Computed properties of Sc4CuAu3Ga4 (Pm)

This crystal was built from ScCuGa (C2/m) by relaxing it anew from a structure of space group Pnma, then replacing 75% of the Cu by Au in an ordered pattern.

Method
r2SCAN: meta-GGA DFT (VASP), gave the structure
PBEsol: plane-wave DFT (Quantum ESPRESSO), relaxed for itself
PET-MAD-S 1.6: machine-learned potential, relaxed for itself
TM: meta-GGA DFT (VASP), at the r2SCAN geometry

Computing times, on virtual CPUs of a shared Intel Xeon server
Method | k-points | One run
r2SCAN (VASP) | 5×7×4 | not given
PBEsol (Quantum ESPRESSO) | 5×7×4 | 4.6 min on 16 CPUs
TM (VASP) | 5×7×4 | not given
PET-MAD-S 1.6 | n/a | under 1 s on 1 CPU
One run is the wall time to compute the 12-atom cell from scratch, at fixed geometry with those k-points, plus any analysis of its bands, orbitals and charges, which differs between methods.

TM is Tao and Mo's meta-GGA, which comes from an expansion of the density matrix. The density of states is a broadened average over interpolated bands, and can be 20% or more from the value at the Fermi level itself.

Properties
Property | r2SCAN | PBEsol | PET-MAD-S 1.6 | TM
Formation energy (eV/atom) | −0.751 | −0.723 | −0.743 | n/a
Volume per atom (Å³) | 17.89 | 17.42 | 17.80 | n/a
Bulk modulus (GPa) | n/a | n/a | 96 | n/a
Density of states within 0.4 eV of E_F (states/eV per atom) | 0.46 | 0.56 | n/a | 0.54

It has no band gap in r2SCAN.

Stability
At 0 K, PET-MAD-S 1.6 finds no imaginary vibration in a supercell of 48 atoms. Its r2SCAN energy of mixing from ScCuGa and ScAuGa in the Pnma structure is +5 meV/atom.

Structure
The crystal is monoclinic (Pm). Its primitive cell in POSCAR format:
Sc4CuAu3Ga4
1.0
6.6296 0 0.0021
0 4.3173 0
0.0024 0 7.4991
Sc Au Cu Ga
4 3 1 4
Direct
0.4984 0.25 0.7186
0.4954 0.75 0.2798
0.9969 0.75 0.2192
0.0039 0.25 0.7848
0.7864 0.25 0.4149
0.2201 0.75 0.5856
0.719 0.75 0.9168
0.2941 0.25 0.0809
0.6909 0.25 0.0874
0.2877 0.75 0.9258
0.7964 0.75 0.5867
0.2107 0.25 0.3994